Relaxed structures: PbHfS3

Films of PbHfS3 with (010) faces were cut to different thicknesses. Each has the bulk's composition, and bare surfaces. The in-plane lattice was held at the bulk's, and all atoms relaxed.

PbHfS3 (Pnma), relaxed in PBE (Quantum ESPRESSO):
{"group": "Pnma", "cell": {"a": 9.264, "b": 3.785, "c": 14.126}, "sites": [["Hf", "4c", 0.1635, 0.25, 0.0483], ["Pb", "4c", 0.0295, 0.25, 0.6721], ["S", "4c", 0.0096, 0.25, 0.8963], ["S", "4c", 0.1742, 0.25, 0.4898], ["S", "4c", 0.234, 0.75, 0.7125]]}
